Relaxed structures: InGa2AlP4

In InGa2AlP4, one Al atom in 4 was replaced by Cd. All runs used one cell of 32 atoms, in which the atoms and the lattice relaxed.

InGa2AlP4 (I-4), relaxed in r2SCAN:
{"group": "I-4", "cell": {"a": 5.578, "c": 11.097}, "sites": [["Al", "2c", 0, 0.5, 0.25], ["Ga", "2a", 0, 0, 0], ["Ga", "2d", 0, 0.5, 0.75], ["In", "2b", 0, 0, 0.5], ["P", "8g", 0.2363, 0.7634, 0.8696]]}

Cd substituting for Al in InGa2AlP4 (I-4), 1 in 4, relaxed in r2SCAN:
{"group": "I-4", "cell": {"a": 7.898, "c": 22.418}, "sites": [["Al", "2a", 0, 0, 0], ["Al", "2b", 0, 0, 0.5], ["Al", "2c", 0, 0.5, 0.25], ["Cd", "2d", 0, 0.5, 0.75], ["Ga", "4e", 0, 0, 0.2494], ["Ga", "4f", 0, 0.5, 0.5029], ["Ga", "8g", 0.2457, 0.748, 0.1241], ["In", "8g", 0.2469, 0.2522, 0.1243], ["P", "8g", 0.013, 0.7457, 0.0575], ["P", "8g", 0.0136, 0.2376, 0.8142], ["P", "8g", 0.0138, 0.752, 0.5609], ["P", "8g", 0.0138, 0.25, 0.3095]]}
